Relaxed structures: Sc3ZnGa2

In Sc3ZnGa2, one Ga atom in 12 (site 2 of 3) was replaced by Sn or Pb. All runs used one cell of 36 atoms, in which the atoms and the lattice relaxed.

Sc3ZnGa2 (P-3m1), relaxed in r2SCAN (VASP):
{"group": "P-3m1", "cell": {"a": 4.716, "c": 11.562}, "sites": [["Ga", "1a", 0, 0, 0], ["Ga", "1b", 0, 0, 0.5], ["Ga", "2d", "1/3", "2/3", 0.1727], ["Sc", "2c", 0, 0, 0.2505], ["Sc", "2d", "1/3", "2/3", 0.4182], ["Sc", "2d", "1/3", "2/3", 0.9175], ["Zn", "2d", "1/3", "2/3", 0.6674]]}

Sc3ZnGa2 (P-3m1), relaxed in PBEsol (VASP):
{"group": "P-3m1", "cell": {"a": 4.672, "c": 11.448}, "sites": [["Ga", "1a", 0, 0, 0], ["Ga", "1b", 0, 0, 0.5], ["Ga", "2d", "1/3", "2/3", 0.1721], ["Sc", "2c", 0, 0, 0.2504], ["Sc", "2d", "1/3", "2/3", 0.4179], ["Sc", "2d", "1/3", "2/3", 0.9173], ["Zn", "2d", "1/3", "2/3", 0.6676]]}

Sn substituting for Ga (site 2 of 3) in Sc3ZnGa2 (P-3m1), 1 in 12, relaxed in r2SCAN (VASP):
{"group": "P-31m", "cell": {"a": 8.203, "c": 11.61}, "sites": [["Ga", "1a", 0, 0, 0], ["Ga", "2c", "1/3", "2/3", 0], ["Ga", "2d", "1/3", "2/3", 0.5], ["Ga", "6k", 0, 0.3333, 0.828], ["Sc", "2e", 0, 0, 0.2437], ["Sc", "4h", "1/3", "2/3", 0.2495], ["Sc", "6k", 0, 0.3341, 0.0817], ["Sc", "6k", 0, 0.3413, 0.5839], ["Sn", "1b", 0, 0, 0.5], ["Zn", "6k", 0, 0.3327, 0.3304]]}

Sn substituting for Ga (site 2 of 3) in Sc3ZnGa2 (P-3m1), 1 in 12, relaxed in PBEsol (VASP):
{"group": "P-31m", "cell": {"a": 8.122, "c": 11.493}, "sites": [["Ga", "1a", 0, 0, 0], ["Ga", "2c", "1/3", "2/3", 0], ["Ga", "2d", "1/3", "2/3", 0.5], ["Ga", "6k", 0, 0.3335, 0.8284], ["Sc", "2e", 0, 0, 0.2438], ["Sc", "4h", "1/3", "2/3", 0.2496], ["Sc", "6k", 0, 0.334, 0.0821], ["Sc", "6k", 0, 0.3413, 0.5842], ["Sn", "1b", 0, 0, 0.5], ["Zn", "6k", 0, 0.3323, 0.3307]]}

Pb substituting for Ga (site 2 of 3) in Sc3ZnGa2 (P-3m1), 1 in 12, relaxed in r2SCAN (VASP):
{"group": "P-31m", "cell": {"a": 8.215, "c": 11.629}, "sites": [["Ga", "1a", 0, 0, 0], ["Ga", "2c", "1/3", "2/3", 0], ["Ga", "2d", "1/3", "2/3", 0.5], ["Ga", "6k", 0, 0.3334, 0.8282], ["Pb", "1b", 0, 0, 0.5], ["Sc", "2e", 0, 0, 0.2417], ["Sc", "4h", "1/3", "2/3", 0.2491], ["Sc", "6k", 0, 0.3342, 0.0813], ["Sc", "6k", 0, 0.3436, 0.5846], ["Zn", "6k", 0, 0.3341, 0.3291]]}

Pb substituting for Ga (site 2 of 3) in Sc3ZnGa2 (P-3m1), 1 in 12, relaxed in PBEsol (VASP):
{"group": "P-31m", "cell": {"a": 8.135, "c": 11.516}, "sites": [["Ga", "1a", 0, 0, 0], ["Ga", "2c", "1/3", "2/3", 0], ["Ga", "2d", "1/3", "2/3", 0.5], ["Ga", "6k", 0, 0.3337, 0.8288], ["Pb", "1b", 0, 0, 0.5], ["Sc", "2e", 0, 0, 0.2416], ["Sc", "4h", "1/3", "2/3", 0.2493], ["Sc", "6k", 0, 0.3341, 0.0817], ["Sc", "6k", 0, 0.344, 0.5849], ["Zn", "6k", 0, 0.3329, 0.3296]]}
